Relaxed structures: TiNiSi2

In TiNiSi2, every Ti atom was replaced by Mo or Ta. Each began in the structure of TiNiSi2, and the atoms and the lattice relaxed within its symmetry.

TaNiSi2 (Pmn21), relaxed in r2SCAN (VASP):
{"group": "Pmn2_1", "cell": {"a": 3.963, "b": 5.384, "c": 4.907}, "sites": [["Ni", "2a", 0, 0.6007, 0.1304], ["Si", "2a", 0, 0.2345, 0.863], ["Si", "2a", 0, 0.6444, 0.6361], ["Ta", "2a", 0, 0.0879, 0.3705]]}

MoNiSi2 (Pmn21), held on the lattice of TiNiSi2, relaxed in PBE (VASP):
{"group": "Pmn2_1", "cell": {"a": 3.807, "b": 5.524, "c": 4.987}, "sites": [["Mo", "2a", 0, 0.0804, 0.3562], ["Ni", "2a", 0, 0.5943, 0.1402], ["Si", "2a", 0, 0.2169, 0.8471], ["Si", "2a", 0, 0.6735, 0.6566]]}
